Relaxed structures: BAs

In BAs, one B atom in 27 was replaced by C, Si or Ge. All runs used one cell of 54 atoms, in which the atoms and the lattice relaxed.

C substituting for B in BAs (F-43m), 1 in 27, relaxed in PBE:
{"group": "F-43m", "cell": {"a": 14.413}, "sites": [["As", "4a", 0, 0, 0], ["As", "16e", 0.1665, 0.1665, 0.6665], ["As", "16e", 0.1667, 0.1667, 0.3333], ["As", "24f", 0, 0, 0.3336], ["As", "48h", 0.0001, 0.1666, 0.1666], ["B", "16e", 0.0833, 0.0833, 0.0833], ["B", "16e", 0.0834, 0.0834, 0.4166], ["B", "24g", 0.0833, 0.25, 0.25], ["B", "48h", 0.0838, 0.0838, 0.7506], ["C", "4d", 0.25, 0.25, 0.75]]}

Si substituting for B in BAs (F-43m), 1 in 27, relaxed in PBE:
{"group": "F-43m", "cell": {"a": 14.514}, "sites": [["As", "4a", 0, 0, 0], ["As", "16e", 0.1589, 0.1589, 0.6589], ["As", "16e", 0.1667, 0.1667, 0.3333], ["As", "24f", 0, 0, 0.3333], ["As", "48h", 0.0004, 0.1668, 0.1668], ["B", "16e", 0.0833, 0.0833, 0.0833], ["B", "16e", 0.0836, 0.0836, 0.4164], ["B", "24g", 0.0836, 0.25, 0.25], ["B", "48h", 0.0816, 0.0816, 0.7507], ["Si", "4d", 0.25, 0.25, 0.75]]}

Ge substituting for B in BAs (F-43m), 1 in 27, relaxed in PBE:
{"group": "F-43m", "cell": {"a": 14.532}, "sites": [["As", "4a", 0, 0, 0], ["As", "16e", 0.1571, 0.1571, 0.6571], ["As", "16e", 0.1668, 0.1668, 0.3332], ["As", "24f", 0, 0, 0.3332], ["As", "48h", 0.0004, 0.1668, 0.1668], ["B", "16e", 0.0833, 0.0833, 0.0833], ["B", "16e", 0.0836, 0.0836, 0.4164], ["B", "24g", 0.0836, 0.25, 0.25], ["B", "48h", 0.0814, 0.0814, 0.7506], ["Ge", "4d", 0.25, 0.25, 0.75]]}
